Relaxed structures: MgSiAs2

Shear strain was applied to MgSiAs2 between [100] and [001]. The strain is the decrease of the right angle between them, in hundredths of a radian. Only the atoms relaxed in the strained cells.

MgSiAs2 (I-42d), relaxed in PBEsol+D3(BJ) (GPAW):
{"group": "I-42d", "cell": {"a": 5.899, "c": 10.428}, "sites": [["As", "8d", 0.215, 0.75, 0.625], ["Mg", "4a", 0, 0, 0], ["Si", "4b", 0, 0, 0.5]]}

MgSiAs2 (I-42d), +0.75% shear strain between [100] and [001], relaxed in HSE06 (VASP):
{"group": "C2", "cell": {"a": 12.172, "b": 5.909, "c": 5.909, "beta": 118.61}, "sites": [["As", "2a", 0, 0.4114, 0], ["As", "2b", 0, 0.8374, 0.5], ["As", "4c", 0.2496, 0.8745, 0.2126], ["Mg", "4c", 0.125, 0.1259, 0.3754], ["Si", "4c", 0.125, 0.6252, 0.8747]]}

MgSiAs2 (I-42d), +0.75% shear strain between [100] and [001], relaxed in PBEsol (VASP):
{"group": "C2", "cell": {"a": 12.125, "b": 5.935, "c": 5.935, "beta": 118.88}, "sites": [["As", "2a", 0, 0.4106, 0], ["As", "2b", 0, 0.8381, 0.5], ["As", "4c", 0.2496, 0.8746, 0.2133], ["Mg", "4c", 0.125, 0.126, 0.3755], ["Si", "4c", 0.125, 0.6252, 0.8747]]}

MgSiAs2 (I-42d), +0.75% shear strain between [100] and [001], relaxed in r2SCAN (VASP):
{"group": "C2", "cell": {"a": 12.185, "b": 5.911, "c": 5.912, "beta": 118.59}, "sites": [["As", "2a", 0, 0.4106, 0], ["As", "2b", 0, 0.8383, 0.5], ["As", "4c", 0.2497, 0.8745, 0.2135], ["Mg", "4c", 0.125, 0.1259, 0.3753], ["Si", "4c", 0.125, 0.6252, 0.8747]]}

MgSiAs2 (I-42d), +0.75% shear strain between [100] and [001], relaxed in SCAN (VASP):
{"group": "C2", "cell": {"a": 12.171, "b": 5.901, "c": 5.901, "beta": 118.57}, "sites": [["As", "2a", 0, 0.4104, 0], ["As", "2b", 0, 0.8383, 0.5], ["As", "4c", 0.2497, 0.8745, 0.2136], ["Mg", "4c", 0.125, 0.1259, 0.3754], ["Si", "4c", 0.125, 0.6252, 0.8747]]}

MgSiAs2 (I-42d), +1.5% shear strain between [100] and [001], relaxed in HSE06 (VASP):
{"group": "C2", "cell": {"a": 12.133, "b": 5.909, "c": 5.91, "beta": 118.28}, "sites": [["As", "2a", 0, 0.4108, 0], ["As", "2b", 0, 0.8367, 0.5], ["As", "4c", 0.2493, 0.874, 0.2122], ["Mg", "4c", 0.125, 0.1268, 0.3758], ["Si", "4c", 0.125, 0.6254, 0.8744]]}

MgSiAs2 (I-42d), +1.5% shear strain between [100] and [001], relaxed in PBEsol (VASP):
{"group": "C2", "cell": {"a": 12.087, "b": 5.935, "c": 5.935, "beta": 118.55}, "sites": [["As", "2a", 0, 0.4099, 0], ["As", "2b", 0, 0.8374, 0.5], ["As", "4c", 0.2491, 0.8741, 0.2129], ["Mg", "4c", 0.125, 0.1269, 0.376], ["Si", "4c", 0.125, 0.6253, 0.8744]]}

MgSiAs2 (I-42d), +1.5% shear strain between [100] and [001], relaxed in r2SCAN (VASP):
{"group": "C2", "cell": {"a": 12.146, "b": 5.911, "c": 5.912, "beta": 118.26}, "sites": [["As", "2a", 0, 0.4101, 0], ["As", "2b", 0, 0.8377, 0.5], ["As", "4c", 0.2493, 0.874, 0.2132], ["Mg", "4c", 0.125, 0.1267, 0.3757], ["Si", "4c", 0.125, 0.6254, 0.8744]]}

MgSiAs2 (I-42d), +1.5% shear strain between [100] and [001], relaxed in SCAN (VASP):
{"group": "C2", "cell": {"a": 12.133, "b": 5.901, "c": 5.901, "beta": 118.24}, "sites": [["As", "2a", 0, 0.4098, 0], ["As", "2b", 0, 0.8377, 0.5], ["As", "4c", 0.2493, 0.8741, 0.2133], ["Mg", "4c", 0.125, 0.1267, 0.3758], ["Si", "4c", 0.125, 0.6254, 0.8744]]}

MgSiAs2 (I-42d), +2.25% shear strain between [100] and [001], relaxed in HSE06 (VASP):
{"group": "C2", "cell": {"a": 12.095, "b": 5.909, "c": 5.91, "beta": 117.95}, "sites": [["As", "2a", 0, 0.4102, 0], ["As", "2b", 0, 0.8361, 0.5], ["As", "4c", 0.2489, 0.8736, 0.2119], ["Mg", "4c", 0.125, 0.1276, 0.3763], ["Si", "4c", 0.125, 0.6256, 0.8741]]}

MgSiAs2 (I-42d), +2.25% shear strain between [100] and [001], relaxed in PBEsol (VASP):
{"group": "C2", "cell": {"a": 12.048, "b": 5.935, "c": 5.936, "beta": 118.22}, "sites": [["As", "2a", 0, 0.4092, 0], ["As", "2b", 0, 0.8367, 0.5], ["As", "4c", 0.2487, 0.8737, 0.2125], ["Mg", "4c", 0.125, 0.1279, 0.3766], ["Si", "4c", 0.125, 0.6255, 0.8741]]}

MgSiAs2 (I-42d), +2.25% shear strain between [100] and [001], relaxed in r2SCAN (VASP):
{"group": "C2", "cell": {"a": 12.108, "b": 5.911, "c": 5.912, "beta": 117.93}, "sites": [["As", "2a", 0, 0.4094, 0], ["As", "2b", 0, 0.837, 0.5], ["As", "4c", 0.2489, 0.8736, 0.2128], ["Mg", "4c", 0.125, 0.1276, 0.3762], ["Si", "4c", 0.125, 0.6256, 0.8741]]}

MgSiAs2 (I-42d), +2.25% shear strain between [100] and [001], relaxed in PBEsol+D3(BJ) (GPAW):
{"group": "C2", "cell": {"a": 11.866, "b": 5.899, "c": 5.899, "beta": 118.51}, "sites": [["As", "2a", 0, 0.4077, 0], ["As", "2b", 0, 0.8378, 0.5], ["As", "4c", 0.2485, 0.8737, 0.2135], ["Mg", "4c", 0.125, 0.1281, 0.3768], ["Si", "4c", 0.125, 0.6255, 0.874]]}

MgSiAs2 (I-42d), +2.25% shear strain between [100] and [001], relaxed in SCAN (VASP):
{"group": "C2", "cell": {"a": 12.094, "b": 5.901, "c": 5.901, "beta": 117.91}, "sites": [["As", "2a", 0, 0.4091, 0], ["As", "2b", 0, 0.8371, 0.5], ["As", "4c", 0.2489, 0.8737, 0.2129], ["Mg", "4c", 0.125, 0.1276, 0.3763], ["Si", "4c", 0.125, 0.6256, 0.8742]]}
